Relaxed structures: Co3Pt5

The amount of Pd in Co3Pt5 was varied, by putting it in place of one Pt atom (site 3 of 3) in cells of 32, 16 and 8 atoms. In each cell the atoms and the lattice relaxed.

Co3Pt5 (P4/mmm), spin-polarized, relaxed in r2SCAN (our DFT code):
{"group": "P4/mmm", "cell": {"a": 2.706, "c": 15.137}, "sites": [["Co", "1a", 0, 0, 0], ["Co", "2h", 0.5, 0.5, 0.3776], ["Pt", "1b", 0, 0, 0.5], ["Pt", "2g", 0, 0, 0.2593], ["Pt", "2h", 0.5, 0.5, 0.1191]]}

Co3Pt5 (P4/mmm), spin-polarized, relaxed in AM05 (VASP):
{"group": "P4/mmm", "cell": {"a": 2.684, "c": 14.853}, "sites": [["Co", "1a", 0, 0, 0], ["Co", "2h", 0.5, 0.5, 0.3777], ["Pt", "1b", 0, 0, 0.5], ["Pt", "2g", 0, 0, 0.2599], ["Pt", "2h", 0.5, 0.5, 0.119]]}

Co3Pt5 (P4/mmm), spin-polarized, relaxed in r2SCAN-L (VASP):
{"group": "P4/mmm", "cell": {"a": 2.723, "c": 15.17}, "sites": [["Co", "1a", 0, 0, 0], ["Co", "2h", 0.5, 0.5, 0.3778], ["Pt", "1b", 0, 0, 0.5], ["Pt", "2g", 0, 0, 0.2602], ["Pt", "2h", 0.5, 0.5, 0.1186]]}

Co3Pt5 (P4/mmm), spin-polarized, relaxed in HSE06 (our DFT code):
{"group": "P4/mmm", "cell": {"a": 2.749, "c": 15.228}, "sites": [["Co", "1a", 0, 0, 0], ["Co", "2h", 0.5, 0.5, 0.3776], ["Pt", "1b", 0, 0, 0.5], ["Pt", "2g", 0, 0, 0.2587], ["Pt", "2h", 0.5, 0.5, 0.1215]]}

Co3Pt5 (P4/mmm), spin-polarized, relaxed in HSE12s (our DFT code):
{"group": "P4/mmm", "cell": {"a": 2.764, "c": 15.237}, "sites": [["Co", "1a", 0, 0, 0], ["Co", "2h", 0.5, 0.5, 0.3773], ["Pt", "1b", 0, 0, 0.5], ["Pt", "2g", 0, 0, 0.258], ["Pt", "2h", 0.5, 0.5, 0.1219]]}

Pd substituting for Pt (site 3 of 3) in Co3Pt5 (P4/mmm), 5% Pd, spin-polarized, relaxed in r2SCAN (our DFT code):
{"group": "I4mm", "cell": {"a": 5.399, "c": 30.406}, "sites": [["Co", "2a", 0, 0, 0.061], ["Co", "2a", 0, 0, 0.4386], ["Co", "2a", 0, 0, 0.5611], ["Co", "2a", 0, 0, 0.9388], ["Co", "4b", 0, 0.5, 0.0611], ["Co", "4b", 0, 0.5, 0.4389], ["Co", "8c", 0.2484, 0.2484, 0.7501], ["Pd", "2a", 0, 0, 0.31], ["Pt", "2a", 0, 0, 0.1909], ["Pt", "2a", 0, 0, 0.69], ["Pt", "2a", 0, 0, 0.8101], ["Pt", "4b", 0, 0.5, 0.1904], ["Pt", "4b", 0, 0.5, 0.3096], ["Pt", "8c", 0.2498, 0.2498, 0.1204], ["Pt", "8c", 0.2499, 0.2499, 0.3795], ["Pt", "8c", 0.2499, 0.2499, 0.4999]]}

Pd substituting for Pt (site 3 of 3) in Co3Pt5 (P4/mmm), 10% Pd, spin-polarized, relaxed in r2SCAN (our DFT code):
16
Lattice="-2.7053 2.7053 0 -2.7053 -2.7053 0 2.7053 0 15.1141" pbc="T T T"
Co -2.705 0 0.005
Co 0 0 0.005
Pd -1.353 -1.353 1.818
Pt -1.353 1.353 1.791
Pt -2.705 0 3.912
Pt 0 0 3.912
Co -1.353 -1.353 5.693
Co -1.353 1.353 5.703
Pt -2.705 0 7.553
Pt 0 0 7.553
Co -1.353 -1.353 9.406
Co -1.353 1.353 9.408
Pt -2.705 0 11.197
Pt 0 0 11.197
Pt -1.353 -1.353 13.321
Pt -1.353 1.353 13.324

Pd substituting for Pt (site 3 of 3) in Co3Pt5 (P4/mmm), 20% Pd, spin-polarized, relaxed in r2SCAN (our DFT code):
8
Lattice="2.7036 0 0 0 2.7036 0 0 0 15.1131" pbc="T T T"
Co 0 0 0.003
Pd 1.352 1.352 1.81
Pt 0 0 3.909
Co 1.352 1.352 5.693
Pt 0 0 7.552
Co 1.352 1.352 9.405
Pt 0 0 11.197
Pt 1.352 1.352 13.326
